Relaxed structures: Y2InGaO6

A uniaxial stress strained Y2InGaO6 along [1-100]. Positive strain is tensile. Indices refer to the conventional cell of the ordered crystal (P-6m2). The atoms and the rest of the lattice relaxed, so that the only stress is the imposed one.

Y2InGaO6 (P-6m2), unstable to distortion according to a learned potential, relaxed in r2SCAN (VASP):
{"group": "P-6m2", "cell": {"a": 3.596, "c": 11.886}, "sites": [["Ga", "1f", "2/3", "1/3", 0.5], ["In", "1c", "1/3", "2/3", 0], ["O", "1a", 0, 0, 0], ["O", "1b", 0, 0, 0.5], ["O", "2h", "1/3", "2/3", 0.179], ["O", "2i", "2/3", "1/3", 0.3434], ["Y", "2g", 0, 0, 0.2632]]}

Y2InGaO6 (P-6m2), -2% uniaxial strain along [1-100], relaxed in PBEsol (VASP):
{"group": "Amm2", "cell": {"a": 11.894, "b": 3.615, "c": 6.094}, "sites": [["Ga", "2b", 0.5, 0, 0.6694], ["In", "2a", 0, 0, 0.3327], ["O", "2a", 0, 0, 0.9947], ["O", "2b", 0.5, 0, 0.0038], ["O", "4c", 0.1792, 0, 0.3351], ["O", "4c", 0.3433, 0, 0.6643], ["Y", "4c", 0.2632, 0, 0.0004]]}

Y2InGaO6 (P-6m2), -1% uniaxial strain along [1-100], relaxed in PBEsol (VASP):
{"group": "Amm2", "cell": {"a": 11.851, "b": 3.602, "c": 6.156}, "sites": [["Ga", "2b", 0.5, 0, 0.6681], ["In", "2a", 0, 0, 0.333], ["O", "2a", 0, 0, 0.9975], ["O", "2b", 0.5, 0, 0.0018], ["O", "4c", 0.1796, 0, 0.3341], ["O", "4c", 0.343, 0, 0.6655], ["Y", "4c", 0.2633, 0, 0.0002]]}

Y2InGaO6 (P-6m2), +1% uniaxial strain along [1-100], relaxed in PBEsol (VASP):
{"group": "Amm2", "cell": {"a": 11.759, "b": 3.579, "c": 6.28}, "sites": [["Ga", "2b", 0.5, 0, 0.3349], ["In", "2a", 0, 0, 0.6663], ["O", "2a", 0, 0, 0.9976], ["O", "2b", 0.5, 0, 0.0016], ["O", "4c", 0.1804, 0, 0.6673], ["O", "4c", 0.3424, 0, 0.3323], ["Y", "4c", 0.2634, 0, 0.0002]]}

Y2InGaO6 (P-6m2), +2% uniaxial strain along [1-100], relaxed in PBEsol (VASP):
{"group": "Amm2", "cell": {"a": 11.71, "b": 3.57, "c": 6.343}, "sites": [["Ga", "2b", 0.5, 0, 0.3367], ["In", "2a", 0, 0, 0.6659], ["O", "2a", 0, 0, 0.9953], ["O", "2b", 0.5, 0, 0.003], ["O", "4c", 0.1808, 0, 0.6679], ["O", "4c", 0.3421, 0, 0.3313], ["Y", "4c", 0.2635, 0, 0.0004]]}

Y2InGaO6 (P-6m2), +2% uniaxial strain along [1-100], relaxed in r2SCAN (VASP):
{"group": "Amm2", "cell": {"a": 11.791, "b": 3.575, "c": 6.353}, "sites": [["Ga", "2b", 0.5, 0, 0.336], ["In", "2a", 0, 0, 0.6667], ["O", "2a", 0, 0, 0.996], ["O", "2b", 0.5, 0, 0.0024], ["O", "4c", 0.1798, 0, 0.6679], ["O", "4c", 0.3428, 0, 0.3313], ["Y", "4c", 0.2634, 0, 0.0004]]}

Y2InGaO6 (P-6m2), +2% uniaxial strain along [1-100], other dimensions held, relaxed in PBEsol (VASP):
{"group": "Amm2", "cell": {"a": 11.806, "b": 3.59, "c": 6.343}, "sites": [["Ga", "2b", 0.5, 0, 0.336], ["In", "2a", 0, 0, 0.666], ["O", "2a", 0, 0, 0.9963], ["O", "2b", 0.5, 0, 0.0023], ["O", "4c", 0.1806, 0, 0.6675], ["O", "4c", 0.3426, 0, 0.3319], ["Y", "4c", 0.2637, 0, 0.0004]]}
